Relaxed structures: Mo4S7Se

Biaxial strain was applied to Mo4S7Se in the (0001) plane. Positive strain is tensile. The atoms and the rest of the lattice relaxed, so that the only stress is the imposed one.

Mo4S7Se (P3m1), -0.5% biaxial strain in the (0001) plane, relaxed in PBE+D3(BJ) (GPAW):
{"group": "P3m1", "cell": {"a": 3.147, "c": 24.334}, "sites": [["Mo", "1a", 0, 0, 0.1265], ["Mo", "1a", 0, 0, 0.6223], ["Mo", "1c", "2/3", "1/3", 0.3744], ["Mo", "1c", "2/3", "1/3", 0.8793], ["S", "1a", 0, 0, 0.31], ["S", "1a", 0, 0, 0.4387], ["S", "1a", 0, 0, 0.9432], ["S", "1c", "2/3", "1/3", 0.0621], ["S", "1c", "2/3", "1/3", 0.1909], ["S", "1c", "2/3", "1/3", 0.5579], ["S", "1c", "2/3", "1/3", 0.6867], ["Se", "1a", 0, 0, 0.8081]]}

Mo4S7Se (P3m1), -1% biaxial strain in the (0001) plane, relaxed in PBE+D3(BJ) (GPAW):
{"group": "P3m1", "cell": {"a": 3.132, "c": 24.378}, "sites": [["Mo", "1a", 0, 0, 0.1265], ["Mo", "1a", 0, 0, 0.6223], ["Mo", "1c", "2/3", "1/3", 0.3744], ["Mo", "1c", "2/3", "1/3", 0.8793], ["S", "1a", 0, 0, 0.3099], ["S", "1a", 0, 0, 0.4388], ["S", "1a", 0, 0, 0.9433], ["S", "1c", "2/3", "1/3", 0.062], ["S", "1c", "2/3", "1/3", 0.191], ["S", "1c", "2/3", "1/3", 0.5578], ["S", "1c", "2/3", "1/3", 0.6868], ["Se", "1a", 0, 0, 0.808]]}

Mo4S7Se (P3m1), -1.5% biaxial strain in the (0001) plane, other dimensions held, relaxed in PBE+D3(BJ) (GPAW):
{"group": "P3m1", "cell": {"a": 3.116, "c": 24.291}, "sites": [["Mo", "1a", 0, 0, 0.1265], ["Mo", "1a", 0, 0, 0.6222], ["Mo", "1c", "2/3", "1/3", 0.3744], ["Mo", "1c", "2/3", "1/3", 0.8794], ["S", "1a", 0, 0, 0.3094], ["S", "1a", 0, 0, 0.4392], ["S", "1a", 0, 0, 0.9438], ["S", "1c", "2/3", "1/3", 0.0616], ["S", "1c", "2/3", "1/3", 0.1914], ["S", "1c", "2/3", "1/3", 0.5573], ["S", "1c", "2/3", "1/3", 0.6871], ["Se", "1a", 0, 0, 0.8076]]}
